Hexagonal Mg3TiB8 from first principles

This crystal was modelled from MgB2 (P6/mmm) by replacing 25% of the Mg by Ti in an ordered pattern.

Method
The geometry is from PBEsol (Quantum ESPRESSO, 40 Ry cutoff) under symmetry constraints. Values from the machine-learned potential PET-OMAD-S follow a separate relaxation.

Computing times, on virtual CPUs of a shared server
Method | k-points | One run
PBEsol (Quantum ESPRESSO) | 9×6×6 | 1.8 min on 1 CPU
r2SCAN (VASP) | 9×6×6 | not given
PET-OMAD-S | n/a | under 1 s on 1 CPU
One run is the wall time to compute the 12-atom cell from scratch, at fixed geometry with those k-points, plus any analysis of its bands, orbitals and charges, which differs between methods.

The thermal expansion is from quasi-harmonic theory to first order, for the perfect crystal. Against 85 measured crystals, PBEsol's mean coefficient was typically 8% off in insulators and 12% in metals, mostly too low, and one time in ten a quarter off or more. The phonons were computed in supercells, with k-meshes of their own and a smearing of 0.3 eV. The learned potential's expansion is only a rough guide: typically 10% off PBEsol's, and at times a third or more. A metal's electrons add a small part, which the learned potential leaves out. The heat capacity is that of harmonic phonons and any free electrons at the static lattice, with the work of expansion. Against 97 measured crystals, PBEsol's heat capacity was typically 1.5% off, and one time in ten 5% or more.

Structure
The crystal is hexagonal (P6/mmm). Its primitive cell in JSON:
{"lattice_angstrom": [[0.0, 0.0, 3.3847], [6.1104, 0.0, 0.0], [-3.0552, 5.2918, 0.0]], "species": ["B", "B", "B", "B", "B", "B", "B", "B", "Ti", "Mg", "Mg", "Mg"], "fractional": [[0.5, 0.3324, 0.1662], [0.5, 0.3333, 0.6667], [0.5, 0.8338, 0.1662], [0.5, 0.8338, 0.6676], [0.5, 0.1662, 0.3324], [0.5, 0.1662, 0.8338], [0.5, 0.6667, 0.3333], [0.5, 0.6676, 0.8338], [0.0, 0.0, 0.0], [0.0, 0.0, 0.5], [0.0, 0.5, 0.0], [0.0, 0.5, 0.5]]}

Stability
At 0 K, PBEsol finds no imaginary vibration at the zone centre. Its PBEsol energy of mixing from MgB2 and TiB2 in the P6/mmm structure is +59 meV/atom.

Properties
Property | PBEsol | PET-OMAD-S
Formation energy (eV/atom) | −0.325 | −0.338
Volume per atom (Å³) | 9.12 | 9.16
Mean linear thermal expansion coefficient at 300 K (10⁻⁶/K) | 7.30 | 4.18
Heat capacity at constant pressure at 300 K (J/(K·mol of atoms)) | 16.0 | 15.9

It has no band gap in PBEsol, and the states at the Fermi level are mainly B p and Ti d.